Relaxed structures: Li5Sn2

Films of Li5Sn2 with (0001) faces were cut to different thicknesses. Each has the bulk's composition, and bare surfaces. The in-plane lattice was held at the bulk's, and all atoms relaxed.

Li5Sn2 (R-3m), relaxed in PBEsol (GPAW):
{"group": "R-3m", "cell": {"a": 4.684, "c": 19.607}, "sites": [["Li", "3b", 0, 0, 0.5], ["Li", "6c", 0, 0, 0.2136], ["Li", "6c", 0, 0, 0.3538], ["Sn", "6c", 0, 0, 0.0734]]}

The (0001) surface of Li5Sn2 (R-3m), 6.6 Å film, relaxed in PBEsol (GPAW):
7
Lattice="4.684 0 0 -2.342 4.0565 0 0 0 18.7608" pbc="T T F"
Li 0 2.704 6.679
Sn 0 0 7.853
Li 2.342 1.352 8.052
Li 0 2.704 9.38
Li 0 0 10.709
Sn 2.342 1.352 10.908
Li 0 2.704 12.082

The (0001) surface of Li5Sn2 (R-3m), 13.2 Å film, relaxed in PBEsol (GPAW):
14
Lattice="4.684 0 0 -2.342 4.0565 0 0 0 25.3475" pbc="T T F"
Li 0 2.704 6.453
Sn 0 0 7.569
Li 2.342 1.352 8.227
Li 0 2.704 9.316
Li 0 0 10.317
Sn 2.342 1.352 11.209
Li 0 2.704 12.269
Li 0 0 13.079
Sn 2.342 1.352 14.139
Li 0 2.704 15.03
Li 0 0 16.032
Li 2.342 1.352 17.12
Sn 0 2.704 17.778
Li 0 0 18.895

The (0001) surface of Li5Sn2 (R-3m), 19.8 Å film, relaxed in PBEsol (GPAW):
21
Lattice="4.684 0 0 -2.342 4.0565 0 0 0 31.9342" pbc="T T F"
Li 0 2.704 6.355
Sn 0 0 7.499
Li 2.342 1.352 8.198
Li 0 2.704 9.259
Li 0 0 10.25
Sn 2.342 1.352 11.201
Li 0 2.704 12.262
Li 0 0 13.034
Sn 2.342 1.352 14.103
Li 0 2.704 15.05
Li 0 0 15.967
Li 2.342 1.352 16.884
Sn 0 2.704 17.831
Li 0 0 18.9
Li 2.342 1.352 19.672
Sn 0 2.704 20.733
Li 0 0 21.684
Li 2.342 1.352 22.675
Li 0 2.704 23.736
Sn 0 0 24.436
Li 2.342 1.352 25.579
